Relaxed structures: Ag4CdHgSn2S4Se4

Hydrostatic pressure was applied to Ag4CdHgSn2S4Se4. The atoms and the lattice relaxed at each pressure.

Ag4CdHgSn2S4Se4 (P1), at 1 GPa, relaxed in HSE06 (VASP):
16
Lattice="6.7319 -2.9168 0.0551 4.18 2.9165 5.3215 -2.5534 -5.837 5.2698" pbc="T T T"
Ag 2.646 -0.023 1.504
S 7.351 -1.511 2.051
Sn 5.458 -2.866 2.682
S 3.568 -1.514 3.327
Ag 1.531 -2.933 3.81
Se 6.244 -4.298 4.625
Hg 4.179 -5.819 5.326
Cd 4.182 -0.028 5.324
Se 2.11 -4.3 6.021
Se 8.865 -1.395 6.072
Ag 6.836 -2.93 6.831
S 4.79 -1.519 7.317
Sn 2.898 -2.869 7.965
S 7.738 -4.431 8.652
Ag 5.709 -5.856 9.146
Se 3.674 -4.315 9.895

Ag4CdHgSn2S4Se4 (P1), at 1 GPa, relaxed in PBEsol (VASP):
16
Lattice="6.5801 -2.8948 -0.0087 4.036 2.8951 5.2493 -2.5455 -5.7923 5.2601" pbc="T T T"
Ag 2.545 -0.065 1.487
S 7.223 -1.474 1.948
Sn 5.32 -2.828 2.615
S 3.408 -1.483 3.292
Ag 1.483 -2.95 3.751
Se 6.14 -4.278 4.56
Hg 4.032 -5.711 5.249
Cd 4.036 0.018 5.249
Se 1.926 -4.28 5.943
Se 8.545 -1.399 5.934
Ag 6.598 -2.944 6.742
S 4.663 -1.488 7.204
Sn 2.753 -2.832 7.887
S 7.428 -4.377 8.546
Ag 5.516 -5.853 9.022
Se 3.565 -4.299 9.817

Ag4CdHgSn2S4Se4 (P1), at 1 GPa, relaxed in r2SCAN (VASP):
16
Lattice="6.6935 -2.9101 0.0388 4.1436 2.9105 5.3107 -2.5508 -5.8218 5.2728" pbc="T T T"
Ag 2.582 -0.085 1.535
S 7.322 -1.489 1.992
Sn 5.431 -2.839 2.66
S 3.529 -1.506 3.349
Ag 1.548 -2.986 3.766
Se 6.269 -4.28 4.595
Hg 4.141 -5.691 5.305
Cd 4.144 0.03 5.312
Se 2.014 -4.288 6.03
Se 8.755 -1.394 6.058
Ag 6.756 -2.974 6.852
S 4.758 -1.513 7.27
Sn 2.857 -2.846 7.962
S 7.657 -4.41 8.672
Ag 5.685 -5.897 9.095
Se 3.679 -4.312 9.875

Ag4CdHgSn2S4Se4 (P1), at 2 GPa, relaxed in HSE06 (VASP):
16
Lattice="6.6958 -2.8975 0.0555 4.1586 2.8977 5.2922 -2.5391 -5.7991 5.2399" pbc="T T T"
Ag 2.626 -0.032 1.503
S 7.315 -1.497 2.031
Sn 5.431 -2.847 2.666
S 3.547 -1.502 3.315
Ag 1.529 -2.921 3.778
Se 6.226 -4.27 4.602
Hg 4.157 -5.761 5.297
Cd 4.16 -0.017 5.294
Se 2.084 -4.272 5.986
Se 8.808 -1.388 6.037
Ag 6.797 -2.918 6.804
S 4.768 -1.508 7.27
Sn 2.883 -2.85 7.922
S 7.694 -4.399 8.615
Ag 5.685 -5.827 9.088
Se 3.667 -4.291 9.841

Ag4CdHgSn2S4Se4 (P1), at 2 GPa, relaxed in PBEsol (VASP):
16
Lattice="6.5298 -2.8695 -0.017 3.9978 2.8684 5.2294 -2.5323 -5.7409 5.2495" pbc="T T T"
Ag 2.461 -0.137 1.472
Sn 5.282 -2.762 2.592
S 3.371 -1.456 3.305
Ag 1.514 -2.997 3.742
Se 6.143 -4.233 4.498
Hg 4.001 -5.546 5.224
Cd 3.997 0.081 5.227
Se 8.431 -1.402 5.95
Se 1.852 -4.252 5.964
Ag 6.493 -2.993 6.728
S 4.637 -7.171 7.137
S 4.62 -1.465 7.144
Sn 2.718 -2.779 7.865
S 7.359 -4.322 8.565
Ag 5.515 -5.878 8.998
Se 3.567 -4.278 9.745

Ag4CdHgSn2S4Se4 (P1), at 2 GPa, relaxed in r2SCAN (VASP):
16
Lattice="6.6424 -2.8838 0.0382 4.1115 2.8836 5.2906 -2.5319 -5.7703 5.2551" pbc="T T T"
Ag 2.51 -0.151 1.534
Sn 5.397 -2.775 2.638
S 3.493 -1.483 3.366
Ag 1.574 -3.034 3.749
Se 6.274 -4.23 4.54
Hg 4.115 -5.522 5.277
Cd 4.11 0.084 5.293
Se 1.949 -4.254 6.044
Se 8.65 -1.39 6.068
Ag 6.67 -3.023 6.842
S 4.739 -7.214 7.189
S 4.725 -1.497 7.209
Sn 2.829 -2.797 7.942
S 7.595 -4.355 8.693
Ag 5.682 -5.917 9.059
Se 3.687 -4.287 9.812

Ag4CdHgSn2S4Se4 (P1), at 3 GPa, relaxed in HSE06 (VASP):
16
Lattice="6.6627 -2.8783 0.0577 4.1412 2.8779 5.2682 -2.523 -5.7605 5.2143" pbc="T T T"
Ag 2.605 -0.046 1.506
S 7.283 -1.483 2.009
Sn 5.407 -2.824 2.653
S 3.529 -1.49 3.312
Ag 1.531 -2.916 3.752
Se 6.215 -4.239 4.579
Hg 4.141 -5.695 5.272
Cd 4.142 -0.001 5.272
Se 2.063 -4.244 5.96
Se 8.754 -1.381 6.012
Ag 6.76 -2.913 6.786
S 4.75 -1.498 7.226
Sn 2.872 -2.831 7.888
S 7.659 -4.367 8.591
Ag 5.671 -5.803 9.036
Se 3.669 -4.267 9.795

Ag4CdHgSn2S4Se4 (P1), at 3 GPa, relaxed in PBEsol (VASP):
16
Lattice="6.3608 -2.8259 -0.1004 3.8285 2.8268 5.1985 -2.535 -5.6573 5.3026" pbc="T T T"
Ag 2.222 -0.317 1.411
Sn 5.12 -2.598 2.514
S 3.205 -1.392 3.349
Ag 7.928 -0.32 3.689
Ag 1.571 -3.176 3.78
Se 6.062 -4.178 4.299
Hg 3.841 -5.168 5.184
Cd 3.813 0.25 5.21
Se 8.019 -1.39 5.973
Se 1.609 -4.211 6.089
Ag 6.122 -3.177 6.624
S 4.451 -6.982 7.005
S 4.437 -1.425 7.036
Sn 2.537 -2.639 7.885
S 7.041 -4.192 8.611
Se 3.446 -4.247 9.642

Ag4CdHgSn2S4Se4 (P1), at 3 GPa, relaxed in r2SCAN (VASP):
16
Lattice="6.556 -2.8507 0.021 4.0466 2.8521 5.2721 -2.5127 -5.7076 5.2547" pbc="T T T"
Ag 2.388 -0.254 1.528
Sn 5.327 -2.673 2.599
S 3.42 -1.45 3.403
Ag 1.619 -3.142 3.756
Se 6.261 -4.182 4.433
Hg 4.053 -5.269 5.249
Cd 4.038 0.172 5.285
Se 1.84 -4.216 6.106
Se 8.46 -1.376 6.088
Ag 6.513 -3.132 6.792
S 4.672 -7.079 7.094
S 4.664 -1.479 7.139
Sn 2.766 -2.712 7.947
S 7.466 -4.264 8.733
Ag 5.655 -5.958 9.032
Se 3.668 -4.253 9.747
